Sr2MgCd3In2Sn2 (C2)

This crystal was built from SrMg2InSn (I4mm) by replacing 75% of the Mg by Cd in an ordered pattern.

PBEsol: plane-wave DFT, gave the structure
PET-OMAD-S: machine-learned potential, relaxed for itself
r2SCAN: meta-GGA DFT, relaxed for itself

Computing times, on virtual CPUs of a shared AMD EPYC server
Method | k-points | One run
PBEsol | 5×5×5 | 96 s on 1 CPU
r2SCAN | 5×5×5 | 1.8 min on 1 CPU
PET-OMAD-S | n/a | under 1 s on 1 CPU
One run is the wall time to compute the 10-atom cell from scratch, at fixed geometry with those k-points, plus any analysis of its bands, orbitals and charges, which differs between methods.

The density of states is a broadened average over interpolated bands, and can be 20% or more from the value at the Fermi level itself.

The crystal is monoclinic (C2). Its primitive cell in extended XYZ format, in Å:
10
Lattice="-0.0011 0 -6.5653 6.5768 0 0.0011 3.2884 -6.2098 0.0005" pbc="T T T"
Cd 8.22 -3.122 -4.923
Cd 4.932 -3.108 -1.641
Cd 4.932 -3.132 -4.923
Mg 1.644 -3.068 -1.641
Sr 6.573 -0.009 -6.543
Sr 3.291 -0.009 -3.303
In 6.597 -4.778 -0.02
In 3.268 -4.778 -3.261
Sn 6.585 -1.361 -3.286
Sn 3.279 -1.361 -6.561

Property | PBEsol | PET-OMAD-S | r2SCAN
Formation energy (eV/atom) | −0.379 | −0.375 | −0.432
Volume per atom (Å³) | 26.81 | 26.80 | 27.67
Bulk modulus (GPa) | n/a | 43 | 45
Density of states within 0.4 eV of E_F (states/eV per atom) | 0.27 | n/a | 0.24
Shear modulus (GPa) | n/a | 21 | 26
Debye temperature from elasticity (K) | n/a | 204 | 229

It has no band gap in PBEsol.

At 0 K, PBEsol finds no imaginary vibration at the zone centre. Its PBEsol energy of mixing from SrMg2InSn and SrCd2InSn in the I4mm structure is −6 meV/atom.